Relaxed structures: TiCoSi

In TiCoSi, one Si atom in 9 (next to 3 Co and 6 Ti) was replaced by Ga, As or Bi. All runs used one cell of 27 atoms, in which the atoms and the lattice relaxed.

Ga substituting for Si (next to 3 Co and 6 Ti) in TiCoSi (P31m), 1 in 9, relaxed in PBE:
{"group": "R3", "cell": {"a": 10.474, "c": 11.146}, "sites": [["Co", "9b", 0.0725, 0.5816, 0.6667], ["Co", "9b", 0.0797, 0.8275, 0.6662], ["Co", "9b", 0.0804, 0.5831, 0.0006], ["Ga", "3a", 0, 0, 0.0003], ["Si", "3a", 0, 0, 0.3335], ["Si", "3a", 0, 0, 0.6661], ["Si", "9b", 0, 0.6673, 0.1667], ["Si", "9b", 0.0027, 0.3345, 0.6666], ["Ti", "9b", 0.1865, 0.4768, 0.8358], ["Ti", "9b", 0.1876, 0.4768, 0.498], ["Ti", "9b", 0.1882, 0.4777, 0.1661]]}

As substituting for Si (next to 3 Co and 6 Ti) in TiCoSi (P31m), 1 in 9, spin-polarized, relaxed in PBE:
{"group": "R3", "cell": {"a": 10.466, "c": 11.122}, "sites": [["As", "3a", 0, 0, 0.0007], ["Co", "9b", 0.0776, 0.5842, 0.6668], ["Co", "9b", 0.0805, 0.8286, 0.6673], ["Co", "9b", 0.0809, 0.5848, 0.9992], ["Si", "3a", 0, 0, 0.3332], ["Si", "3a", 0, 0, 0.666], ["Si", "9b", 0.0005, 0.6686, 0.5], ["Si", "9b", 0.0011, 0.3335, 0.6667], ["Ti", "9b", 0.1883, 0.4775, 0.166], ["Ti", "9b", 0.1886, 0.4742, 0.8359], ["Ti", "9b", 0.1891, 0.4759, 0.4981]]}

Bi substituting for Si (next to 3 Co and 6 Ti) in TiCoSi (P31m), 1 in 9, relaxed in PBE:
{"group": "R3", "cell": {"a": 10.617, "c": 11.185}, "sites": [["Bi", "3a", 0, 0, 0.6695], ["Co", "9b", 0.0605, 0.5773, 0.3325], ["Co", "9b", 0.0763, 0.8265, 0.335], ["Co", "9b", 0.0797, 0.5767, 0.6651], ["Si", "3a", 0, 0, 0.0029], ["Si", "3a", 0, 0, 0.3281], ["Si", "9b", 0.0067, 0.6675, 0.8333], ["Si", "9b", 0.0134, 0.34, 0.3337], ["Ti", "9b", 0.1834, 0.4752, 0.8315], ["Ti", "9b", 0.186, 0.4648, 0.5161], ["Ti", "9b", 0.1893, 0.4698, 0.1526]]}
